Computed properties of WPSe5 (C2/c)

WPSe5 was modelled from WPO5 (C2/c) by replacing O by Se.

Method
We optimised the atoms and lattice with plane-wave r2SCAN in our DFT code, keeping the symmetry. For comparison we relaxed it with the hybrid HSE06 (our DFT code) and PBEsol (our DFT code).

Computing times, on virtual CPUs of a shared AMD EPYC server
Method | k-points | One run
r2SCAN (our DFT code) | 6×6×4 | 80 s on 2 CPUs
r2SCAN (VASP) | 6×6×4 | not given
PBEsol (our DFT code) | 6×6×4 | 90 s on 1 CPU
r2SCAN (our DFT code, second run) | 6×6×4 | 55 s on 2 CPUs
HSE06 (our DFT code) | 6×6×4 | 75 s on 12 CPUs
One run is the wall time to compute the 14-atom cell from scratch, at fixed geometry with those k-points, plus any analysis of its bands, orbitals and charges, which differs between methods.

An atom moved by 1.2 Å as the cell relaxed, so its bonds may not be those that it was built with. The cell's proportions changed by 37% as it relaxed. The formation energy's elemental references include orthorhombic P. HSE06 tends to make a metal's bands too wide and its moments too large, so a GGA is often nearer to measurement. The density of states is a broadened average over interpolated bands, and can be 20% or more from the value at the Fermi level itself.

Structure
The crystal is monoclinic (C2/c). Its primitive cell in POSCAR format:
WPSe5
1.0
3.9293 -5.4978 -0.0427
3.9293 5.4978 -0.0427
-3.9728 0 8.257
Se P W
10 2 2
Direct
0.0791 0.9209 0.75
0.9209 0.0791 0.25
0.9791 0.3631 0.6501
0.0209 0.6369 0.3499
0.6369 0.0209 0.8499
0.3631 0.9791 0.1501
0.7554 0.6034 0.9546
0.2446 0.3966 0.0454
0.3966 0.2446 0.5454
0.6034 0.7554 0.4546
0.705 0.295 0.75
0.295 0.705 0.25
0 0 0.5
0 0 0

Stability
At 0 K, the machine-learned potential PET-MAD-S 1.6 finds no imaginary vibration in a supercell of 56 atoms.

Properties
Property | r2SCAN | HSE06 | PBEsol
Formation energy (eV/atom) | −0.083 | −0.023 | −0.044
Volume per atom (Å³) | 25.35 | 25.13 | 23.88
Density of states within 0.4 eV of E_F (states/eV per atom) | 0.41 | 0.33 | 0.45

It has no band gap in r2SCAN, and the states at the Fermi level are mainly W d and Se p. It has none in HSE06 either.